Relaxed structures: FeIr2Rh

In FeIr2Rh at 4 GPa, every Ir atom was replaced by Co, Pd, Pt or Au. Each began in the structure of FeIr2Rh, and the atoms and the lattice relaxed at 4 GPa within its symmetry.

FeIr2Rh (I-4m2), at 4 GPa, spin-polarized, relaxed in rev-vdW-DF2 (VASP):
{"group": "I-4m2", "cell": {"a": 3.767, "c": 7.534}, "sites": [["Fe", "2a", 0, 0, 0], ["Ir", "2b", 0, 0, 0.5], ["Ir", "2c", 0, 0.5, 0.25], ["Rh", "2d", 0, 0.5, 0.75]]}

FeIr2Rh (I-4m2), at 4 GPa, spin-polarized, relaxed in r2SCAN+rVV10 (our DFT code):
{"group": "I-4m2", "cell": {"a": 3.771, "c": 7.514}, "sites": [["Fe", "2a", 0, 0, 0], ["Ir", "2b", 0, 0, 0.5], ["Ir", "2c", 0, 0.5, 0.25], ["Rh", "2d", 0, 0.5, 0.75]]}

FeIr2Rh (I-4m2), at 4 GPa, spin-polarized, relaxed in vdW-DF2 (SIESTA):
{"group": "I-4m2", "cell": {"a": 3.894, "c": 7.779}, "sites": [["Fe", "2a", 0, 0, 0], ["Ir", "2b", 0, 0, 0.5], ["Ir", "2c", 0, 0.5, 0.25], ["Rh", "2d", 0, 0.5, 0.75]]}

FeCo2Rh (I-4m2), at 4 GPa, spin-polarized, relaxed in r2SCAN (our DFT code):
{"group": "I-4m2", "cell": {"a": 3.63, "c": 7.23}, "sites": [["Co", "2b", 0, 0, 0.5], ["Co", "2c", 0, 0.5, 0.25], ["Fe", "2a", 0, 0, 0], ["Rh", "2d", 0, 0.5, 0.75]]}

FeCo2Rh (I-4m2), at 4 GPa, spin-polarized, relaxed in PBEsol (our DFT code):
{"group": "I-4m2", "cell": {"a": 3.552, "c": 7.128}, "sites": [["Co", "2b", 0, 0, 0.5], ["Co", "2c", 0, 0.5, 0.25], ["Fe", "2a", 0, 0, 0], ["Rh", "2d", 0, 0.5, 0.75]]}

FeCo2Rh (I-4m2), at 4 GPa, spin-polarized, relaxed in rev-vdW-DF2 (VASP):
{"group": "I-4m2", "cell": {"a": 3.571, "c": 7.175}, "sites": [["Co", "2b", 0, 0, 0.5], ["Co", "2c", 0, 0.5, 0.25], ["Fe", "2a", 0, 0, 0], ["Rh", "2d", 0, 0.5, 0.75]]}

FeCo2Rh (I-4m2), at 4 GPa, spin-polarized, relaxed in r2SCAN+rVV10 (our DFT code):
{"group": "I-4m2", "cell": {"a": 3.617, "c": 7.208}, "sites": [["Co", "2b", 0, 0, 0.5], ["Co", "2c", 0, 0.5, 0.25], ["Fe", "2a", 0, 0, 0], ["Rh", "2d", 0, 0.5, 0.75]]}

FePd2Rh (I-4m2), at 4 GPa, spin-polarized, relaxed in r2SCAN (our DFT code):
{"group": "I-4m2", "cell": {"a": 3.846, "c": 7.501}, "sites": [["Fe", "2a", 0, 0, 0], ["Pd", "2b", 0, 0, 0.5], ["Pd", "2c", 0, 0.5, 0.25], ["Rh", "2d", 0, 0.5, 0.75]]}

FePd2Rh (I-4m2), at 4 GPa, spin-polarized, relaxed in PBEsol (our DFT code):
{"group": "I-4m2", "cell": {"a": 3.796, "c": 7.468}, "sites": [["Fe", "2a", 0, 0, 0], ["Pd", "2b", 0, 0, 0.5], ["Pd", "2c", 0, 0.5, 0.25], ["Rh", "2d", 0, 0.5, 0.75]]}

FePd2Rh (I-4m2), at 4 GPa, spin-polarized, relaxed in rev-vdW-DF2 (VASP):
{"group": "I-4m2", "cell": {"a": 3.823, "c": 7.52}, "sites": [["Fe", "2a", 0, 0, 0], ["Pd", "2b", 0, 0, 0.5], ["Pd", "2c", 0, 0.5, 0.25], ["Rh", "2d", 0, 0.5, 0.75]]}

FePd2Rh (I-4m2), at 4 GPa, spin-polarized, relaxed in r2SCAN+rVV10 (our DFT code):
{"group": "I-4m2", "cell": {"a": 3.83, "c": 7.479}, "sites": [["Fe", "2a", 0, 0, 0], ["Pd", "2b", 0, 0, 0.5], ["Pd", "2c", 0, 0.5, 0.25], ["Rh", "2d", 0, 0.5, 0.75]]}

FePt2Rh (I-4m2), at 4 GPa, spin-polarized, relaxed in r2SCAN (our DFT code):
{"group": "I-4m2", "cell": {"a": 3.843, "c": 7.629}, "sites": [["Fe", "2a", 0, 0, 0], ["Pt", "2b", 0, 0, 0.5], ["Pt", "2c", 0, 0.5, 0.25], ["Rh", "2d", 0, 0.5, 0.75]]}

FePt2Rh (I-4m2), at 4 GPa, spin-polarized, relaxed in PBEsol (our DFT code):
{"group": "I-4m2", "cell": {"a": 3.81, "c": 7.548}, "sites": [["Fe", "2a", 0, 0, 0], ["Pt", "2b", 0, 0, 0.5], ["Pt", "2c", 0, 0.5, 0.25], ["Rh", "2d", 0, 0.5, 0.75]]}

FePt2Rh (I-4m2), at 4 GPa, spin-polarized, relaxed in rev-vdW-DF2 (VASP):
{"group": "I-4m2", "cell": {"a": 3.836, "c": 7.602}, "sites": [["Fe", "2a", 0, 0, 0], ["Pt", "2b", 0, 0, 0.5], ["Pt", "2c", 0, 0.5, 0.25], ["Rh", "2d", 0, 0.5, 0.75]]}

FePt2Rh (I-4m2), at 4 GPa, spin-polarized, relaxed in r2SCAN+rVV10 (our DFT code):
{"group": "I-4m2", "cell": {"a": 3.829, "c": 7.602}, "sites": [["Fe", "2a", 0, 0, 0], ["Pt", "2b", 0, 0, 0.5], ["Pt", "2c", 0, 0.5, 0.25], ["Rh", "2d", 0, 0.5, 0.75]]}

FeAu2Rh (I-4m2), at 4 GPa, spin-polarized, relaxed in r2SCAN (our DFT code):
{"group": "I-4m2", "cell": {"a": 3.968, "c": 7.642}, "sites": [["Au", "2b", 0, 0, 0.5], ["Au", "2c", 0, 0.5, 0.25], ["Fe", "2a", 0, 0, 0], ["Rh", "2d", 0, 0.5, 0.75]]}

FeAu2Rh (I-4m2), at 4 GPa, spin-polarized, relaxed in PBEsol (our DFT code):
{"group": "I-4m2", "cell": {"a": 3.912, "c": 7.649}, "sites": [["Au", "2b", 0, 0, 0.5], ["Au", "2c", 0, 0.5, 0.25], ["Fe", "2a", 0, 0, 0], ["Rh", "2d", 0, 0.5, 0.75]]}

FeAu2Rh (I-4m2), at 4 GPa, spin-polarized, relaxed in rev-vdW-DF2 (VASP):
{"group": "I-4m2", "cell": {"a": 3.942, "c": 7.712}, "sites": [["Au", "2b", 0, 0, 0.5], ["Au", "2c", 0, 0.5, 0.25], ["Fe", "2a", 0, 0, 0], ["Rh", "2d", 0, 0.5, 0.75]]}

FeAu2Rh (I-4m2), at 4 GPa, spin-polarized, relaxed in r2SCAN+rVV10 (our DFT code):
{"group": "I-4m2", "cell": {"a": 3.95, "c": 7.615}, "sites": [["Au", "2b", 0, 0, 0.5], ["Au", "2c", 0, 0.5, 0.25], ["Fe", "2a", 0, 0, 0], ["Rh", "2d", 0, 0.5, 0.75]]}

FeAu2Rh (I-4m2), at 4 GPa, spin-polarized, relaxed in HSE06 (our DFT code):
{"group": "I-4m2", "cell": {"a": 3.987, "c": 7.618}, "sites": [["Au", "2b", 0, 0, 0.5], ["Au", "2c", 0, 0.5, 0.25], ["Fe", "2a", 0, 0, 0], ["Rh", "2d", 0, 0.5, 0.75]]}

FeAu2Rh (I-4m2), at 4 GPa, spin-polarized, relaxed in vdW-DF2 (SIESTA):
{"group": "I-4m2", "cell": {"a": 4.153, "c": 7.92}, "sites": [["Au", "2b", 0, 0, 0.5], ["Au", "2c", 0, 0.5, 0.25], ["Fe", "2a", 0, 0, 0], ["Rh", "2d", 0, 0.5, 0.75]]}
